Relaxed structures: ScInGaAlS6

Biaxial strain was applied to ScInGaAlS6 in the (11-20) plane. Positive strain is tensile. Indices refer to the conventional cell of the ordered crystal (R3). The atoms and the rest of the lattice relaxed, so that the only stress is the imposed one.

ScInGaAlS6 (R3), -0.5% biaxial strain in the (11-20) plane, relaxed in PBE (GPAW):
10
Lattice="4.9221 -3.3608 3.1942 0.583 -6.7302 -0.009 4.9277 -3.3689 -3.2114" pbc="T T T"
S 4.331 -5.666 -2.214
S 7.583 -6.689 -1.373
S 4.421 -9.14 -0.994
Sc 8.808 -11.374 -0.023
In 6.711 -8.647 -0.008
Ga 3.691 -4.77 -0.014
Al 1.601 -2.059 -0.004
S 2.892 -6.778 1.13
S 5.874 -4.461 1.051
S 6.25 -7.715 2.318

ScInGaAlS6 (R3), -1% biaxial strain in the (11-20) plane, relaxed in PBE (GPAW):
10
Lattice="4.8947 -3.34 3.2015 0.58 -6.6964 -0.0177 4.9056 -3.3559 -3.2349" pbc="T T T"
S 4.311 -5.641 -2.235
S 7.548 -6.656 -1.397
S 4.402 -9.094 -1.013
Sc 8.76 -11.323 -0.045
In 6.68 -8.595 -0.015
Ga 3.672 -4.752 -0.027
Al 1.594 -2.045 -0.008
S 5.841 -4.437 1.047
S 2.878 -6.745 1.124
S 6.217 -7.674 2.315

ScInGaAlS6 (R3), -1.5% biaxial strain in the (11-20) plane, relaxed in PBE (GPAW):
10
Lattice="4.8676 -3.3193 3.2095 0.5771 -6.6626 -0.0258 4.8832 -3.3427 -3.2579" pbc="T T T"
S 4.29 -5.616 -2.255
S 7.512 -6.623 -1.421
S 4.383 -9.047 -1.031
Sc 8.712 -11.272 -0.066
In 6.648 -8.542 -0.022
Ga 3.653 -4.734 -0.04
Al 1.587 -2.031 -0.012
S 5.808 -4.412 1.045
S 2.863 -6.712 1.119
S 6.183 -7.634 2.312

ScInGaAlS6 (R3), -1.5% biaxial strain in the (11-20) plane, other dimensions held, relaxed in PBE (GPAW):
10
Lattice="4.8754 -3.331 3.1876 0.5771 -6.6626 0 4.8754 -3.331 -3.1876" pbc="T T T"
S 4.288 -5.599 -2.19
S 7.507 -6.619 -1.354
S 4.379 -9.046 -0.98
Sc 8.717 -11.262 0.002
In 6.647 -8.557 0.009
Ga 3.654 -4.726 -0.005
Al 1.584 -2.036 -0.003
S 2.866 -6.712 1.134
S 5.81 -4.418 1.063
S 6.189 -7.648 2.323
